Computed properties of W2Cr5 (C2/m)

The starting structure is that of Cr (Im-3m), with 2/7 of the Cr replaced by W in one ordered arrangement.

PBEsol: plane-wave DFT, gave the structure
SevenNet-0: machine-learned potential, relaxed for itself
r2SCAN: meta-GGA DFT, relaxed for itself

Computing times, on virtual CPUs of a shared Intel Xeon (Granite Rapids) server
Method | k-points | One run
PBEsol | 14×8×8 | 95 s on 4 CPUs
r2SCAN | 14×8×8 | 90 s on 4 CPUs
SevenNet-0 | n/a | under 1 s on 1 CPU
One run is the wall time to compute the 7-atom cell from scratch, at fixed geometry with those k-points, plus any analysis of its bands, orbitals and charges, which differs between methods.

The density of states is a broadened average over interpolated bands, and can be 20% or more from the value at the Fermi level itself. The properties listed below are for a state with no moment on Cr.

Monoclinic, C2/m (No. 12), with a = 16.773 Å, b = 4.109 Å, c = 2.575 Å, β = 95.8°
Cr 4i (0.2858, 0, 0.363), 4i (0.5679, 0, 0.213), 2c (0, 0, 1/2)
W 4i (0.8581, 0, 0.073)

Property | PBEsol | SevenNet-0 | r2SCAN
Formation energy (eV/atom) | 0.101 | −0.050 | 0.287
Volume per atom (Å³) | 12.61 | 13.06 | 12.81
Bulk modulus (GPa) | 286 | 220 | n/a
Density of states at E_F (states/eV per atom) | 0.70 | n/a | 0.62
Shear modulus (GPa) | 132 | 25 | n/a
Debye temperature from elasticity (K) | 477 | 212 | n/a
Highest phonon at Γ (cm⁻¹) | 309 | 248 | n/a

It has no band gap in PBEsol, and the states at the Fermi level are mainly Cr d.

At 0 K, PBEsol finds no imaginary vibration at the zone centre. In PBEsol it is unstable against its elements.